Relaxed structures: TiO2

Biaxial strain was applied to TiO2 in the (001) plane. Positive strain is tensile. The atoms and the rest of the lattice relaxed, so that the only stress is the imposed one.

TiO2 (I41/amd), -1% biaxial strain in the (001) plane, relaxed in PBEsol (VASP):
{"group": "I4_1/amd", "origin": 2, "cell": {"a": 3.736, "c": 9.718}, "sites": [["O", "8e", 0, 0.25, 0.1696], ["Ti", "4b", 0, 0.25, 0.375]]}

TiO2 (I41/amd), -1% biaxial strain in the (001) plane, relaxed in PBE (GPAW):
{"group": "I4_1/amd", "origin": 2, "cell": {"a": 3.768, "c": 9.854}, "sites": [["O", "8e", 0, 0.25, 0.0797], ["Ti", "4a", 0, 0.25, 0.875]]}

TiO2 (I41/amd), -1% biaxial strain in the (001) plane, relaxed in r2SCAN (VASP):
{"group": "I4_1/amd", "origin": 2, "cell": {"a": 3.748, "c": 9.736}, "sites": [["O", "8e", 0, 0.25, 0.1695], ["Ti", "4b", 0, 0.25, 0.375]]}

TiO2 (I41/amd), +1% biaxial strain in the (001) plane, relaxed in PBEsol (VASP):
{"group": "I4_1/amd", "origin": 2, "cell": {"a": 3.811, "c": 9.424}, "sites": [["O", "8e", 0, 0.25, 0.0844], ["Ti", "4a", 0, 0.25, 0.875]]}

TiO2 (I41/amd), +1% biaxial strain in the (001) plane, relaxed in PBE (GPAW):
{"group": "I4_1/amd", "origin": 2, "cell": {"a": 3.844, "c": 9.566}, "sites": [["O", "8e", 0, 0.25, 0.0833], ["Ti", "4a", 0, 0.25, 0.875]]}

TiO2 (I41/amd), +1% biaxial strain in the (001) plane, relaxed in r2SCAN (VASP):
{"group": "I4_1/amd", "origin": 2, "cell": {"a": 3.824, "c": 9.46}, "sites": [["O", "8e", 0, 0.25, 0.1659], ["Ti", "4b", 0, 0.25, 0.375]]}

TiO2 (I41/amd), +2% biaxial strain in the (001) plane, relaxed in PBEsol (VASP):
{"group": "I4_1/amd", "origin": 2, "cell": {"a": 3.849, "c": 9.298}, "sites": [["O", "8e", 0, 0.25, 0.1638], ["Ti", "4b", 0, 0.25, 0.375]]}

TiO2 (I41/amd), +2% biaxial strain in the (001) plane, relaxed in PBE (GPAW):
{"group": "I4_1/amd", "origin": 2, "cell": {"a": 3.882, "c": 9.444}, "sites": [["O", "8e", 0, 0.25, 0.1651], ["Ti", "4b", 0, 0.25, 0.375]]}

TiO2 (I41/amd), +2% biaxial strain in the (001) plane, relaxed in r2SCAN (VASP):
{"group": "I4_1/amd", "origin": 2, "cell": {"a": 3.862, "c": 9.338}, "sites": [["O", "8e", 0, 0.25, 0.0857], ["Ti", "4a", 0, 0.25, 0.875]]}

TiO2 (I41/amd), +2% biaxial strain in the (001) plane, other dimensions held, relaxed in PBEsol (VASP):
{"group": "I4_1/amd", "origin": 2, "cell": {"a": 3.849, "c": 9.563}, "sites": [["O", "8e", 0, 0.25, 0.1675], ["Ti", "4b", 0, 0.25, 0.375]]}

TiO2 (I41/amd), +2% biaxial strain in the (001) plane, other dimensions held, relaxed in PBE (GPAW):
{"group": "I4_1/amd", "origin": 2, "cell": {"a": 3.882, "c": 9.704}, "sites": [["O", "8e", 0, 0.25, 0.1685], ["Ti", "4b", 0, 0.25, 0.375]]}

TiO2 (I41/amd), +2% biaxial strain in the (001) plane, other dimensions held, relaxed in r2SCAN (VASP):
{"group": "I4_1/amd", "origin": 2, "cell": {"a": 3.862, "c": 9.594}, "sites": [["O", "8e", 0, 0.25, 0.0822], ["Ti", "4a", 0, 0.25, 0.875]]}
